Relaxed structures: Ru2CuAl6

Hydrostatic pressure was applied to Ru2CuAl6. The atoms and the lattice relaxed at each pressure.

Ru2CuAl6 (C2/m), at 2.5 GPa, relaxed in r2SCAN (VASP):
{"group": "C2/m", "cell": {"a": 8.91, "b": 3.12, "c": 9.375, "beta": 110.41}, "sites": [["Al", "4i", 0.1534, 0.5, 0.8872], ["Al", "4i", 0.1586, 0.5, 0.5524], ["Al", "4i", 0.1641, 0.5, 0.2202], ["Cu", "2a", 0, 0, 0], ["Ru", "4i", 0.0019, 0, 0.3314]]}

Ru2CuAl6 (C2/m), at 2.5 GPa, relaxed in PBEsol (GPAW):
{"group": "C2/m", "cell": {"a": 8.886, "b": 3.129, "c": 9.428, "beta": 110.58}, "sites": [["Al", "4i", 0.1537, 0.5, 0.8867], ["Al", "4i", 0.1587, 0.5, 0.5521], ["Al", "4i", 0.1642, 0.5, 0.2214], ["Cu", "2a", 0, 0, 0], ["Ru", "4i", 0.0013, 0, 0.3318]]}

Ru2CuAl6 (C2/m), at 5 GPa, relaxed in r2SCAN (VASP):
{"group": "C2/m", "cell": {"a": 8.874, "b": 3.105, "c": 9.32, "beta": 110.38}, "sites": [["Al", "4i", 0.1535, 0.5, 0.8876], ["Al", "4i", 0.1588, 0.5, 0.5527], ["Al", "4i", 0.1642, 0.5, 0.2196], ["Cu", "2a", 0, 0, 0], ["Ru", "4i", 0.002, 0, 0.3312]]}

Ru2CuAl6 (C2/m), at 5 GPa, relaxed in PBEsol (GPAW):
{"group": "C2/m", "cell": {"a": 8.848, "b": 3.114, "c": 9.366, "beta": 110.53}, "sites": [["Al", "4i", 0.1537, 0.5, 0.8872], ["Al", "4i", 0.1589, 0.5, 0.5524], ["Al", "4i", 0.1644, 0.5, 0.2207], ["Cu", "2a", 0, 0, 0], ["Ru", "4i", 0.0015, 0, 0.3315]]}

Ru2CuAl6 (C2/m), at 10 GPa, relaxed in r2SCAN (VASP):
{"group": "C2/m", "cell": {"a": 8.808, "b": 3.079, "c": 9.219, "beta": 110.32}, "sites": [["Al", "4i", 0.1536, 0.5, 0.8883], ["Al", "4i", 0.1593, 0.5, 0.5532], ["Al", "4i", 0.1645, 0.5, 0.2186], ["Cu", "2a", 0, 0, 0], ["Ru", "4i", 0.0023, 0, 0.3309]]}

Ru2CuAl6 (C2/m), at 10 GPa, relaxed in PBEsol (GPAW):
{"group": "C2/m", "cell": {"a": 8.781, "b": 3.087, "c": 9.261, "beta": 110.47}, "sites": [["Al", "4i", 0.1538, 0.5, 0.8879], ["Al", "4i", 0.1594, 0.5, 0.5529], ["Al", "4i", 0.1647, 0.5, 0.2196], ["Cu", "2a", 0, 0, 0], ["Ru", "4i", 0.0019, 0, 0.3312]]}
